Relaxed structures: SnSi2Ge3

In SnSi2Ge3, one Ge atom in 12 (next to 1 Si and 3 Sn) was replaced by As, Sb or Bi. All runs used one cell of 24 atoms, in which the atoms and the lattice relaxed.

As substituting for Ge (next to 1 Si and 3 Sn) in SnSi2Ge3 (P3m1), 1 in 12, relaxed in PBE (VASP):
{"group": "P3m1", "cell": {"a": 8.196, "c": 10.122}, "sites": [["As", "1a", 0, 0, 0.8969], ["Ge", "1b", "1/3", "2/3", 0.5815], ["Ge", "1c", "2/3", "1/3", 0.271], ["Ge", "3d", 0.1659, 0.3319, 0.2694], ["Ge", "3d", 0.3341, 0.167, 0.5836], ["Ge", "3d", 0.5025, 0.005, 0.8941], ["Si", "1a", 0, 0, 0.6552], ["Si", "1b", "1/3", "2/3", 0.3403], ["Si", "3d", 0.0002, 0.5001, 0.6563], ["Si", "3d", 0.3325, 0.1663, 0.3433], ["Sn", "1c", "2/3", "1/3", 0.0055], ["Sn", "3d", 0.1713, 0.3427, 0.0032]]}

Sb substituting for Ge (next to 1 Si and 3 Sn) in SnSi2Ge3 (P3m1), 1 in 12, relaxed in PBE (VASP):
{"group": "P3m1", "cell": {"a": 8.246, "c": 10.199}, "sites": [["Ge", "1b", "1/3", "2/3", 0.584], ["Ge", "1c", "2/3", "1/3", 0.2674], ["Ge", "3d", 0.167, 0.334, 0.2725], ["Ge", "3d", 0.3372, 0.1686, 0.5804], ["Ge", "3d", 0.5025, 0.005, 0.8942], ["Sb", "1a", 0, 0, 0.8966], ["Si", "1a", 0, 0, 0.6404], ["Si", "1b", "1/3", "2/3", 0.3452], ["Si", "3d", 0.0005, 0.5002, 0.657], ["Si", "3d", 0.3348, 0.1674, 0.3416], ["Sn", "1c", "2/3", "1/3", 0.0037], ["Sn", "3d", 0.1777, 0.3555, 0.0085]]}

Bi substituting for Ge (next to 1 Si and 3 Sn) in SnSi2Ge3 (P3m1), 1 in 12, relaxed in PBE (VASP):
{"group": "P3m1", "cell": {"a": 8.263, "c": 10.245}, "sites": [["Bi", "1a", 0, 0, 0.8952], ["Ge", "1b", "1/3", "2/3", 0.5855], ["Ge", "1c", "2/3", "1/3", 0.2648], ["Ge", "3d", 0.1676, 0.3351, 0.2737], ["Ge", "3d", 0.3385, 0.1692, 0.5788], ["Ge", "3d", 0.5022, 0.0045, 0.8948], ["Si", "1a", 0, 0, 0.6323], ["Si", "1b", "1/3", "2/3", 0.348], ["Si", "3d", 0.0006, 0.5003, 0.6579], ["Si", "3d", 0.3361, 0.168, 0.3409], ["Sn", "1c", "2/3", "1/3", 0.0024], ["Sn", "3d", 0.1805, 0.361, 0.0112]]}
